Relaxed structures: La2NiSb

Films of La2NiSb with (010) faces were cut to different thicknesses. Each has the bulk's composition, and bare surfaces. The in-plane lattice was held at the bulk's, and all atoms relaxed.

La2NiSb (Pnma), relaxed in r2SCAN+rVV10:
{"group": "Pnma", "cell": {"a": 8.234, "b": 4.569, "c": 11.653}, "sites": [["La", "4c", 0.04, 0.25, 0.7998], ["La", "4c", 0.2187, 0.75, 0.55], ["Ni", "4c", 0.0673, 0.75, 0.9825], ["Sb", "4c", 0.1707, 0.25, 0.3422]]}

The (010) surface of La2NiSb (Pnma), 4.5 Å film, relaxed in r2SCAN:
16
Lattice="11.742 0 0 0 8.2716 0 0 0 15.2434" pbc="T T F"
La 6.71 1.748 6.42
La 10.903 5.884 6.42
La 3.513 3.887 6.453
La 2.358 8.022 6.453
Sb 9.904 2.775 6.681
Sb 7.709 6.911 6.681
Ni 11.679 1.016 7.032
Ni 5.934 5.151 7.032
Ni 5.808 3.12 8.212
Ni 0.063 7.256 8.212
Sb 4.033 1.361 8.563
Sb 1.838 5.497 8.563
La 9.384 0.249 8.79
La 0.839 2.388 8.823
La 8.228 4.385 8.79
La 5.032 6.524 8.823

The (010) surface of La2NiSb (Pnma), 4.5 Å film, relaxed in PBEsol:
16
Lattice="11.5714 0 0 0 8.1748 0 0 0 15.2434" pbc="T T F"
La 6.641 1.843 6.476
La 10.716 5.93 6.476
Sb 9.845 2.775 6.591
La 3.389 3.736 6.585
Sb 7.512 6.862 6.591
La 2.397 7.823 6.585
Ni 11.517 0.916 6.884
Ni 5.84 5.003 6.884
Ni 5.731 3.172 8.359
Ni 0.055 7.259 8.359
La 9.174 0.352 8.658
Sb 4.06 1.313 8.653
La 8.183 4.439 8.658
Sb 1.726 5.4 8.653
La 0.856 2.244 8.767
La 4.93 6.332 8.767

The (010) surface of La2NiSb (Pnma), 6.7 Å film, relaxed in r2SCAN:
24
Lattice="11.742 0 0 0 8.2716 0 0 0 17.4868" pbc="T T F"
Sb 9.985 2.658 6.375
Sb 7.628 6.794 6.375
La 6.739 1.772 6.505
La 10.874 5.908 6.505
La 3.686 3.949 6.606
La 2.185 8.084 6.606
Ni 11.413 0.534 6.717
Ni 6.199 4.669 6.717
La 9.299 0.284 8.743
Sb 4.063 1.424 8.743
La 0.533 2.452 8.743
Ni 5.683 3.422 8.743
La 8.314 4.42 8.743
Sb 1.808 5.56 8.743
La 5.338 6.587 8.743
Ni 0.188 7.558 8.743
Ni 11.413 0.534 10.77
Ni 6.199 4.669 10.77
La 3.686 3.949 10.881
La 2.185 8.084 10.881
La 6.739 1.772 10.981
La 10.874 5.908 10.981
Sb 9.985 2.658 11.112
Sb 7.628 6.794 11.112

The (010) surface of La2NiSb (Pnma), 6.7 Å film, relaxed in PBEsol:
24
Lattice="11.5714 0 0 0 8.1748 0 0 0 17.4868" pbc="T T F"
Sb 9.822 2.64 6.403
Sb 7.535 6.727 6.403
La 6.627 1.746 6.565
La 3.608 3.878 6.642
La 10.73 5.833 6.565
La 2.178 7.965 6.642
Ni 11.229 0.523 6.731
Ni 6.128 4.611 6.731
La 9.147 0.309 8.743
Sb 3.999 1.399 8.743
La 0.533 2.418 8.743
Ni 5.557 3.41 8.743
La 8.21 4.396 8.743
Sb 1.787 5.486 8.743
La 5.253 6.506 8.743
Ni 0.229 7.497 8.743
Ni 11.229 0.523 10.756
La 3.608 3.878 10.845
Ni 6.128 4.611 10.756
La 2.178 7.965 10.845
La 6.627 1.746 10.922
La 10.73 5.833 10.922
Sb 9.822 2.64 11.084
Sb 7.535 6.727 11.084

The (010) surface of La2NiSb (Pnma), 9.0 Å film, relaxed in r2SCAN:
32
Lattice="11.742 0 0 0 8.2716 0 0 0 19.7302" pbc="T T F"
La 6.799 1.777 6.516
Sb 9.948 2.719 6.466
La 3.785 4.042 6.457
La 10.814 5.913 6.516
Sb 7.664 6.854 6.466
La 2.086 8.177 6.457
Ni 11.358 0.58 6.691
Ni 6.255 4.716 6.691
Sb 4.047 1.469 8.509
Sb 1.824 5.605 8.509
Ni 5.657 3.555 8.732
Ni 0.214 7.691 8.732
La 0.549 2.402 8.768
La 5.322 6.537 8.768
La 9.345 0.293 8.867
La 8.268 4.429 8.867
La 3.474 3.843 10.863
La 2.397 7.978 10.863
Ni 11.528 0.581 10.998
La 6.42 1.734 10.962
Ni 6.085 4.716 10.998
La 11.193 5.87 10.962
Sb 9.918 2.666 11.221
Sb 7.695 6.802 11.221
Ni 5.487 3.556 13.039
Ni 0.384 7.691 13.039
La 0.928 2.359 13.214
La 4.943 6.494 13.214
La 9.656 0.094 13.273
Sb 4.077 1.417 13.264
La 7.957 4.23 13.273
Sb 1.794 5.553 13.264

The (010) surface of La2NiSb (Pnma), 9.0 Å film, relaxed in PBEsol:
32
Lattice="11.5714 0 0 0 8.1748 0 0 0 19.7302" pbc="T T F"
Sb 9.779 2.692 6.504
Sb 7.578 6.78 6.504
La 6.679 1.725 6.595
La 3.754 3.991 6.55
La 10.678 5.812 6.595
La 2.031 8.078 6.55
Ni 11.114 0.544 6.739
Ni 6.243 4.631 6.739
Sb 3.973 1.444 8.549
Sb 1.812 5.531 8.549
La 0.545 2.392 8.788
Ni 5.554 3.511 8.755
La 5.24 6.479 8.788
Ni 0.232 7.598 8.755
La 9.176 0.322 8.874
La 8.181 4.41 8.874
La 6.331 1.696 10.942
La 3.39 3.765 10.856
La 11.026 5.783 10.942
La 2.395 7.853 10.856
Ni 11.339 0.577 10.975
Ni 6.018 4.664 10.975
Sb 9.759 2.644 11.181
Sb 7.598 6.731 11.181
Ni 5.328 3.544 12.992
Ni 0.458 7.631 12.992
La 0.893 2.362 13.136
La 4.893 6.45 13.136
La 9.54 0.097 13.18
Sb 3.994 1.395 13.226
La 7.817 4.184 13.18
Sb 1.792 5.482 13.226

The (010) surface of La2NiSb (Pnma), 11.2 Å film, relaxed in r2SCAN:
40
Lattice="11.742 0 0 0 8.2716 0 0 0 21.9736" pbc="T T F"
Sb 9.99 2.7 6.387
Sb 7.623 6.836 6.387
La 6.755 1.769 6.476
La 3.721 3.968 6.497
La 10.858 5.904 6.476
La 2.15 8.104 6.497
Ni 11.418 0.578 6.667
Ni 6.195 4.714 6.667
Sb 4.02 1.43 8.583
Sb 1.851 5.566 8.583
La 9.353 0.283 8.733
Ni 5.653 3.491 8.698
La 8.26 4.419 8.733
Ni 0.218 7.627 8.698
La 0.582 2.381 8.752
La 5.289 6.517 8.752
Ni 11.537 0.482 10.987
La 6.436 1.793 10.987
Sb 9.894 2.663 10.987
La 3.516 3.81 10.987
Ni 6.076 4.618 10.987
La 11.177 5.929 10.987
Sb 7.719 6.799 10.987
La 2.355 7.946 10.987
La 9.353 0.283 13.241
La 0.582 2.381 13.221
La 8.26 4.419 13.241
La 5.289 6.517 13.221
Ni 5.653 3.491 13.276
Ni 0.218 7.627 13.276
Sb 4.02 1.43 13.391
Sb 1.851 5.566 13.391
Ni 11.418 0.578 15.306
Ni 6.195 4.714 15.306
La 6.755 1.769 15.497
La 3.721 3.968 15.477
La 10.858 5.904 15.497
La 2.15 8.104 15.477
Sb 9.99 2.7 15.587
Sb 7.623 6.836 15.587

The (010) surface of La2NiSb (Pnma), 11.2 Å film, relaxed in PBEsol:
40
Lattice="11.5714 0 0 0 8.1748 0 0 0 21.9736" pbc="T T F"
Sb 9.826 2.673 6.451
Sb 7.531 6.76 6.451
La 6.634 1.734 6.592
La 3.65 3.898 6.599
La 10.723 5.821 6.592
La 2.136 7.985 6.599
Ni 11.223 0.554 6.734
Ni 6.134 4.641 6.734
Sb 3.953 1.403 8.651
Sb 1.833 5.49 8.651
La 9.197 0.31 8.763
La 0.573 2.375 8.787
Ni 5.536 3.463 8.759
La 8.16 4.397 8.763
La 5.213 6.462 8.787
Ni 0.25 7.55 8.759
Ni 11.334 0.504 10.987
La 6.355 1.757 10.987
Sb 9.731 2.645 10.987
La 3.445 3.735 10.987
Ni 6.023 4.592 10.987
La 11.002 5.845 10.987
Sb 7.626 6.732 10.987
La 2.34 7.823 10.987
La 9.197 0.31 13.211
La 0.573 2.375 13.187
Ni 5.536 3.463 13.215
La 8.16 4.397 13.211
La 5.213 6.462 13.187
Ni 0.25 7.55 13.215
Sb 3.953 1.403 13.323
Sb 1.833 5.49 13.323
Ni 11.223 0.554 15.239
Ni 6.134 4.641 15.239
La 6.634 1.734 15.382
La 3.65 3.898 15.375
La 10.723 5.821 15.382
La 2.136 7.985 15.375
Sb 9.826 2.673 15.523
Sb 7.531 6.76 15.523

The (010) surface of La2NiSb (Pnma), 11.2 Å film, relaxed in r2SCAN+rVV10:
40
Lattice="11.65 0 0 0 8.2379 0 0 0 21.9736" pbc="T T F"
Sb 9.913 2.69 6.396
Sb 7.562 6.809 6.396
La 6.691 1.758 6.485
La 3.673 3.948 6.499
La 10.784 5.877 6.485
La 2.152 8.067 6.499
Ni 11.333 0.572 6.68
Ni 6.142 4.691 6.68
Sb 3.989 1.423 8.597
Sb 1.836 5.542 8.597
La 9.273 0.289 8.737
Ni 5.607 3.479 8.712
La 8.202 4.408 8.737
Ni 0.218 7.598 8.712
La 0.586 2.375 8.763
La 5.239 6.494 8.763
Ni 11.441 0.487 10.987
La 6.392 1.781 10.987
Sb 9.813 2.655 10.987
La 3.481 3.786 10.987
Ni 6.034 4.606 10.987
La 11.083 5.9 10.987
Sb 7.662 6.774 10.987
La 2.344 7.905 10.987
La 9.273 0.289 13.236
La 0.586 2.375 13.211
La 8.202 4.408 13.236
La 5.239 6.494 13.211
Ni 5.607 3.479 13.262
Ni 0.218 7.598 13.262
Sb 3.989 1.423 13.376
Sb 1.836 5.542 13.376
Ni 11.333 0.572 15.294
Ni 6.142 4.691 15.294
La 6.691 1.758 15.489
La 3.673 3.948 15.474
La 10.784 5.877 15.489
La 2.152 8.067 15.474
Sb 9.913 2.69 15.577
Sb 7.562 6.809 15.577
